Crystal record: VMo3 (Immm)

This crystal was modelled from TiMo3 (Immm) by replacing Ti by V.

Structure relaxed by r2SCAN in our DFT code. Relaxed separately: the hybrid HSE06 (our DFT code).

Computing times, on virtual CPUs of a shared AMD EPYC server
Method | k-points | One run
r2SCAN (our DFT code) | 11×11×11 | 44 s on 1 CPU
LAK (VASP) | 11×11×11 | not given
mBEEF (VASP) | 11×11×11 | not given
HSE06 (our DFT code) | 9×9×9 | 48 s on 4 CPUs
HSE03 (our DFT code) | 9×9×9 | 43 s on 4 CPUs
One run is the wall time to compute the 4-atom cell from scratch, at fixed geometry with those k-points, plus any analysis of its bands, orbitals and charges, which differs between methods.

The plasma energy is the unscreened one, from the bands' slopes on the Fermi surface, which was sampled on a fine grid of its own, and not on the k-mesh. It is not the plasmon's energy, which is shifted by transitions between bands. Among metals that have been measured, Drude fits to optical data mostly come within 10% of such values for simple and noble metals. They are up to about 40% lower for transition metals and their compounds, and lower still for strongly correlated ones. The mean over directions is a root mean square. The resistivity is only the part that phonons cause in a perfect, ordered crystal, by the Boltzmann equation with harmonic phonons and no thermal expansion. In tests, half of 74 compounds measured 1.1 to 2 times r2SCAN's value, or 1.2 to 2.1 times PBEsol's, in part from their defects. A quarter measured more, carbides often several times as much, and a few about a third less than was computed. The mean over directions is the inverse of the mean conductivity, and is near a polycrystal's value. HSE06 tends to make a metal's bands too wide and its moments too large, so a GGA is often nearer to measurement.

The crystal is orthorhombic (Immm). Its primitive cell in POSCAR format:
VMo3
1.0
-3.1094 0 0
0 4.3906 0
1.5547 -2.1953 -4.3942
V Mo
1 3
Direct
0 0 0
0.5 0.5 0
0.2502 0.7502 0.5003
0.7498 0.2498 0.4997

Property | r2SCAN | HSE06
Formation energy (eV/atom) | −0.106 | −0.122
Volume per atom (Å³) | 15.00 | 14.77
Resistivity from phonons at 300 K (mean over directions), in μΩ cm | 4.90 | n/a
Drude plasma energy (mean over directions), in eV | 7.24 | n/a

It has no band gap in r2SCAN, and the states at the Fermi level are mainly Mo d and V d. It has none in HSE06 or HSE03 either.

At 0 K, r2SCAN finds no imaginary vibration in a supercell of 256 atoms.